Relaxed structures: HfSi3C2Ge2

Hydrostatic pressure was applied to HfSi3C2Ge2. The atoms and the lattice relaxed at each pressure.

HfSi3C2Ge2 (P3m1), at 3 GPa, relaxed in PBE (GPAW):
{"group": "P3m1", "cell": {"a": 3.194, "c": 13.541}, "sites": [["C", "1b", "1/3", "2/3", 0.4871], ["C", "1c", "2/3", "1/3", 0.6687], ["Ge", "1b", "1/3", "2/3", 0.8857], ["Ge", "1c", "2/3", "1/3", 0.1659], ["Hf", "1b", "1/3", "2/3", 0.3228], ["Si", "1b", "1/3", "2/3", 0.7056], ["Si", "1c", "2/3", "1/3", 0.5219], ["Si", "1c", "2/3", "1/3", 0.9923]]}

HfSi3C2Ge2 (P3m1), at 6 GPa, relaxed in PBE (GPAW):
{"group": "P3m1", "cell": {"a": 3.162, "c": 13.499}, "sites": [["C", "1b", "1/3", "2/3", 0.4871], ["C", "1c", "2/3", "1/3", 0.6685], ["Ge", "1b", "1/3", "2/3", 0.8845], ["Ge", "1c", "2/3", "1/3", 0.1665], ["Hf", "1b", "1/3", "2/3", 0.3229], ["Si", "1b", "1/3", "2/3", 0.7051], ["Si", "1c", "2/3", "1/3", 0.5218], ["Si", "1c", "2/3", "1/3", 0.9937]]}
